Relaxed structures: BaHBr2

In BaHBr2, a fraction x of the Ba atoms was replaced by Sr. Every composition used one cell of 8 atoms with 2 of these sites, and the atoms and the lattice relaxed.

BaHBr2 (Pm), relaxed in PBEsol (GPAW):
{"group": "Pm", "cell": {"a": 5.985, "b": 4.944, "c": 8.309, "beta": 108.34}, "sites": [["Ba", "1a", 0.9962, 0, 0.9996], ["Ba", "1b", 0.6866, 0.5, 0.4514], ["Br", "1a", 0.5643, 0, 0.6561], ["Br", "1a", 0.5704, 0, 0.1692], ["Br", "1b", 0.1077, 0.5, 0.2742], ["Br", "1b", 0.1168, 0.5, 0.798], ["H", "1a", 0.0382, 0, 0.5518], ["H", "1a", 0.9815, 0, 0.4546]]}

BaHBr2 (Pm), relaxed in vdW-DF2 (VASP):
{"group": "Pm", "cell": {"a": 6.151, "b": 5.162, "c": 8.479, "beta": 106.48}, "sites": [["Ba", "1a", 0.004, 0, 0.9979], ["Ba", "1b", 0.6698, 0.5, 0.4533], ["Br", "1a", 0.5636, 0, 0.6655], ["Br", "1a", 0.5692, 0, 0.1705], ["Br", "1b", 0.1001, 0.5, 0.2721], ["Br", "1b", 0.1112, 0.5, 0.7899], ["H", "1a", 0.0502, 0, 0.5474], ["H", "1a", 0.9934, 0, 0.4581]]}

BaSrH2Br4 (Pm), relaxed in PBEsol (GPAW):
{"group": "Pm", "cell": {"a": 5.9, "b": 4.777, "c": 8.132, "beta": 108.52}, "sites": [["Ba", "1b", 0.6866, 0.5, 0.4502], ["Br", "1a", 0.5663, 0, 0.1548], ["Br", "1a", 0.5681, 0, 0.671], ["Br", "1b", 0.1039, 0.5, 0.2649], ["Br", "1b", 0.1193, 0.5, 0.807], ["H", "1a", 0.0316, 0, 0.5543], ["H", "1a", 0.9857, 0, 0.454], ["Sr", "1a", 0.0001, 0, 0.9986]]}

BaSrH2Br4 (Pm), relaxed in vdW-DF2 (VASP):
{"group": "Pm", "cell": {"a": 6.089, "b": 4.968, "c": 8.371, "beta": 107.75}, "sites": [["Ba", "1b", 0.675, 0.5, 0.4497], ["Br", "1a", 0.5629, 0, 0.1547], ["Br", "1a", 0.5689, 0, 0.6743], ["Br", "1b", 0.0973, 0.5, 0.2632], ["Br", "1b", 0.1142, 0.5, 0.8031], ["H", "1a", 0.0035, 0, 0.4601], ["H", "1a", 0.0372, 0, 0.5526], ["Sr", "1a", 0.0026, 0, 0.997]]}

SrHBr2 (Pm), relaxed in PBEsol (GPAW):
{"group": "Pm", "cell": {"a": 5.849, "b": 4.607, "c": 7.963, "beta": 109.23}, "sites": [["Br", "1a", 0.5657, 0, 0.6545], ["Br", "1a", 0.5668, 0, 0.1589], ["Br", "1b", 0.1143, 0.5, 0.2789], ["Br", "1b", 0.1186, 0.5, 0.7977], ["H", "1a", 0.0116, 0, 0.5588], ["H", "1a", 0.9974, 0, 0.4589], ["Sr", "1a", 0.995, 0, 0.999], ["Sr", "1b", 0.6922, 0.5, 0.448]]}
